Relaxed structures: In4AlP4As

The amount of Zn in In4AlP4As was varied, by putting it in place of one In atom (next to 4 P) in cells of 50, 20 and 10 atoms. In each cell the atoms and the lattice relaxed.

Zn substituting for In (next to 4 P) in In4AlP4As (I-4m2), 5% Zn, relaxed in r2SCAN:
50
Lattice="-8.2251 -4.1206 0 -4.1126 8.2411 0 -2.0563 -6.1808 -14.6612" pbc="T T T"
Al -10.248 -6.189 -14.619
Al -6.2 -6.191 -14.616
Al -10.315 -2.052 -14.619
Al -6.169 -2.06 -14.642
Al -14.363 -2.05 -14.616
P -4.113 -6.181 -13.399
P -8.23 -2.069 -13.395
P -4.107 -2.051 -13.395
P -8.224 -6.291 -13.333
P -12.339 -1.95 -13.333
Zn -8.225 -8.241 -11.937
In -8.221 -4.171 -11.932
In -12.342 -4.07 -11.932
In -4.063 -4.118 -11.885
In -8.275 -0.003 -11.885
P -1.927 -4.12 -10.506
P -10.411 0 -10.506
P -10.281 -4.121 -10.415
P -6.157 -4.125 -10.416
P -6.18 0.004 -10.416
In -10.27 -6.224 -8.983
In -6.177 -6.227 -8.978
In -10.293 -2.018 -8.983
In -6.161 2.106 -8.978
In -6.169 -2.06 -8.937
As -8.225 2.06 -7.359
As -8.225 -6.18 -7.343
As -8.242 -2.055 -7.346
As -4.096 -2.066 -7.346
As -4.113 2.059 -7.343
In -8.228 -4.119 -5.746
In -8.221 0.007 -5.747
In -4.109 -0.002 -5.746
In -8.23 4.114 -5.747
In -4.113 4.121 -5.744
P -6.171 -4.123 -4.245
P -10.28 0 -4.245
P -6.167 0.003 -4.245
P -2.056 0 -4.244
P -6.171 4.12 -4.245
In -6.169 -2.06 -2.741
In -10.276 2.056 -2.734
In -6.174 2.064 -2.734
In -2.059 2.06 -2.737
In -6.166 6.182 -2.737
P -8.226 -2.06 -1.238
P -4.111 -2.061 -1.238
P -8.225 2.06 -1.22
P -4.117 2.053 -1.229
P -4.108 6.188 -1.229

Zn substituting for In (next to 4 P) in In4AlP4As (I-4m2), 5% Zn, relaxed in PBEsol:
50
Lattice="-8.1946 -4.1053 0 -4.0975 8.211 0 -2.0486 -6.1582 -14.5857" pbc="T T T"
Al -6.146 -2.053 -14.566
Al -10.208 -6.166 -14.542
Al -6.178 -6.168 -14.539
Al -14.308 -2.043 -14.539
Al -10.278 -2.045 -14.542
P -8.194 -6.276 -13.253
P -4.097 -6.158 -13.327
P -8.201 -2.061 -13.323
P -4.091 -2.044 -13.323
P -12.293 -1.935 -13.253
Zn -8.195 -8.211 -11.873
In -8.191 -4.155 -11.872
In -12.296 -4.055 -11.872
In -4.047 -4.103 -11.822
In -8.245 -0.002 -11.822
P -1.912 -4.106 -10.459
P -10.38 0 -10.459
P -10.243 -4.105 -10.363
P -6.135 -4.11 -10.364
P -6.157 0.005 -10.364
In -10.232 -6.202 -8.941
In -6.154 -6.206 -8.935
In -6.146 -2.053 -8.893
In -10.255 -2.008 -8.941
In -6.138 2.1 -8.935
As -8.195 -6.157 -7.307
As -4.079 -2.059 -7.309
As -8.213 -2.047 -7.309
As -8.195 2.053 -7.323
As -4.097 2.051 -7.307
In -8.198 -4.103 -5.714
In -8.19 0.007 -5.715
In -4.094 -0.002 -5.714
In -8.2 4.099 -5.715
In -4.097 4.106 -5.713
P -6.148 -4.108 -4.222
P -10.242 0 -4.223
P -6.144 0.003 -4.222
P -2.049 0 -4.221
P -6.148 4.106 -4.223
In -6.146 -2.053 -2.726
In -10.238 2.048 -2.72
In -6.151 2.057 -2.72
In -2.051 2.052 -2.723
In -6.144 6.159 -2.723
P -8.196 -2.052 -1.233
P -4.096 -2.053 -1.233
P -4.102 2.045 -1.225
P -8.195 2.053 -1.216
P -4.093 6.166 -1.225

Zn substituting for In (next to 4 P) in In4AlP4As (I-4m2), 5% Zn, relaxed in HSE06:
50
Lattice="-8.2194 -4.1145 0 -4.1099 8.2294 0 -2.0548 -6.172 -14.6843" pbc="T T T"
Al -6.165 -2.057 -14.666
Al -10.241 -6.178 -14.646
Al -6.195 -6.18 -14.643
Al -10.307 -2.051 -14.646
Al -14.354 -2.049 -14.643
P -8.218 -6.27 -13.363
P -4.11 -6.172 -13.422
P -8.225 -2.064 -13.419
P -4.104 -2.05 -13.419
P -12.33 -1.959 -13.363
Zn -8.219 -8.229 -11.954
In -8.217 -4.161 -11.954
In -12.332 -4.067 -11.954
In -4.064 -4.113 -11.908
In -8.265 -0.002 -11.908
P -1.942 -4.114 -10.512
P -10.387 0 -10.512
P -10.274 -4.114 -10.435
P -6.155 -4.119 -10.436
P -6.174 0.004 -10.436
In -10.266 -6.211 -8.995
In -6.17 -6.214 -8.991
In -6.165 -2.057 -8.955
In -10.283 -2.018 -8.995
In -6.16 2.1 -8.991
As -8.219 -6.17 -7.354
As -8.233 -2.053 -7.355
As -4.096 -2.061 -7.355
As -8.22 2.057 -7.366
As -4.11 2.056 -7.354
In -8.222 -4.114 -5.749
In -8.216 0.005 -5.749
In -4.107 -0.001 -5.749
In -8.223 4.11 -5.749
In -4.11 4.115 -5.749
P -10.273 0 -4.251
P -6.166 4.115 -4.251
P -6.166 -4.117 -4.249
P -6.163 0.002 -4.249
P -2.055 0 -4.249
In -6.165 -2.057 -2.741
In -10.27 2.054 -2.737
In -6.169 2.061 -2.737
In -2.056 2.057 -2.739
In -6.164 6.172 -2.739
P -8.221 -2.057 -1.241
P -4.108 -2.057 -1.241
P -8.22 2.057 -1.228
P -4.113 2.052 -1.235
P -4.107 6.178 -1.235

Zn substituting for In (next to 4 P) in In4AlP4As (I-4m2), 12.5% Zn, relaxed in r2SCAN:
20
Lattice="4.0795 4.0839 0 4.0818 -4.0862 0 -2.0398 -2.042 -14.6806" pbc="T T T"
Al 2.041 -2.043 -14.588
Al 2.04 2.042 -14.587
P 0.001 -2.135 -13.332
P 4.081 -1.951 -13.332
Zn 4.081 -0.001 -11.951
In 0 0 -11.932
P 1.935 -4.085 -10.534
P 2.147 -0.001 -10.534
In 2.041 -2.043 -9.046
In 2.04 2.042 -9.048
As 4.082 -2.057 -7.386
As -0.001 -2.029 -7.386
In 4.081 -0.001 -5.771
In 0 0 -5.742
P 2.047 -0.006 -4.244
P 6.114 0.004 -4.244
In 2.041 -2.043 -2.703
In 2.04 2.042 -2.724
P 4.091 -2.045 -1.202
P 4.07 2.042 -1.202

Zn substituting for In (next to 4 P) in In4AlP4As (I-4m2), 12.5% Zn, relaxed in PBEsol:
20
Lattice="4.0631 4.0673 0 4.0652 -4.0694 0 -2.0316 -2.0337 -14.6099" pbc="T T T"
Al 2.033 -2.035 -14.514
Al 2.032 2.034 -14.512
P 0.001 -2.133 -13.256
P 4.064 -1.937 -13.256
In 0 0 -11.875
Zn 4.064 -0.001 -11.892
P 1.921 -4.068 -10.492
P 2.144 -0.001 -10.492
In 2.033 -2.035 -9.009
In 2.032 2.034 -9.012
As 4.066 -2.051 -7.355
As -0.001 -2.018 -7.355
In 0 0 -5.71
In 4.064 -0.001 -5.744
P 2.041 -0.007 -4.223
P 6.088 0.005 -4.223
In 2.033 -2.035 -2.688
In 2.032 2.034 -2.711
P 4.076 -2.036 -1.196
P 4.053 2.034 -1.196

Zn substituting for In (next to 4 P) in In4AlP4As (I-4m2), 12.5% Zn, relaxed in HSE06:
20
Lattice="4.0772 4.084 0 4.0791 -4.0859 0 -2.0386 -2.042 -14.7047" pbc="T T T"
Al 2.04 -2.043 -14.621
Al 2.039 2.042 -14.62
P 0.001 -2.124 -13.365
P 4.078 -1.961 -13.365
In 0 0 -11.958
Zn 4.078 -0.001 -11.972
P 1.947 -4.085 -10.538
P 2.132 -0.001 -10.538
In 2.04 -2.043 -9.056
In 2.039 2.042 -9.058
As 4.079 -2.054 -7.39
As 0 -2.031 -7.39
In 4.078 -0.001 -5.769
In 0 0 -5.746
P 2.045 -0.004 -4.25
P 6.112 0.002 -4.25
In 2.04 -2.043 -2.711
In 2.039 2.042 -2.727
P 4.086 -2.044 -1.213
P 4.07 2.042 -1.213

Zn substituting for In (next to 4 P) in In4AlP4As (I-4m2), 25% Zn, relaxed in r2SCAN:
10
Lattice="0 -4.0578 0 -4.0573 0 0 2.0286 -2.0289 -14.491" pbc="T T T"
Al -2.029 -2.029 -14.3
P 0 -2.029 -13.046
Zn 0 -4.058 -11.795
P -2.029 -4.058 -10.525
In -2.029 -2.029 -9.028
As 0 -2.029 -7.35
In 0 -4.058 -5.705
P -2.029 -4.058 -4.185
In -2.029 -2.029 -2.644
P 0 -2.029 -1.123

Zn substituting for In (next to 4 P) in In4AlP4As (I-4m2), 25% Zn, relaxed in PBEsol:
10
Lattice="0 -4.04 0 -4.0413 0 0 2.0207 -2.02 -14.413" pbc="T T T"
Al -2.021 -2.02 -14.215
P 0 -2.02 -12.959
Zn 0 -4.04 -11.731
P -2.021 -4.04 -10.485
In -2.021 -2.02 -8.99
As 0 -2.02 -7.318
In 0 -4.04 -5.673
P -2.021 -4.04 -4.161
In -2.021 -2.02 -2.626
P 0 -2.02 -1.114
